Crystal record: Na3SbTe4 (Cmmm)

Na3SbTe4 was derived from Ag3SbTe4 (C2/m) by replacing Ag by Na.

Method
VASP relaxed the cell in r2SCAN, with PBE PAW potentials (Na_pv, Sb, Te), a 520 eV cutoff, Gaussian smearing of 0.1 eV. That geometry also served for the hybrid HSE06 (VASP). A copy was also relaxed with PBEsol (VASP) and the machine-learned potential PET-MAD-S 1.6.

Computing times, on virtual CPUs of a shared Intel Xeon server
Method | k-points | One run
r2SCAN (VASP) | 6×6×9 | not given
r2SCAN (GPAW) | 6×6×9 | 5.6 min on 8 CPUs
PBEsol (VASP) | 6×6×9 | not given
r2SCAN-L (VASP) | 6×6×9 | not given
HSE06 (VASP) | 6×6×8 | not given
PET-MAD-S 1.6 | n/a | under 1 s on 1 CPU
One run is the wall time to compute the 8-atom cell from scratch, at fixed geometry with those k-points, plus any analysis of its bands, orbitals and charges, which differs between methods. HSE06 (VASP) takes its exact exchange from every second k-point along each axis.

The cell's proportions changed by 46% as it relaxed. A machine-learned potential finds that this structure, once disturbed, distorts and gains at least 20 meV per atom. HSE06 tends to make a metal's bands too wide and its moments too large, so a GGA is often nearer to measurement. The density of states is a broadened average over interpolated bands, and can be 20% or more from the value at the Fermi level itself.

Structure
The crystal is orthorhombic, Cmmm (No. 65), with a = 10.270 Å, b = 12.712 Å, c = 3.767 Å. Its sites are Na 2a (0, 0, 0), 4f (1/4, 1/4, 1/2); Sb 2b (0, 1/2, 0); Te 4h (0.2728, 0, 1/2), 4i (0, 0.2561, 0).

Properties
Formation energy (eV/atom): r2SCAN gives −0.588, PBEsol gives −0.457, PET-MAD-S 1.6 gives −0.614
Volume per atom (Å³): r2SCAN gives 30.74, PBEsol gives 29.81, PET-MAD-S 1.6 gives 29.55
Bulk modulus (GPa): PET-MAD-S 1.6 gives 32
Density of states at E_F (states/eV per atom): r2SCAN gives 0.30, HSE06 gives 0.19, PBEsol gives 0.30

It has no band gap in r2SCAN, and the states at the Fermi level are mainly Te p. It has none in HSE06 either.

Stability
At 0 K, PET-MAD-S 1.6 finds it unstable, with imaginary vibration in a supercell of 32 atoms (down to 68i cm⁻¹).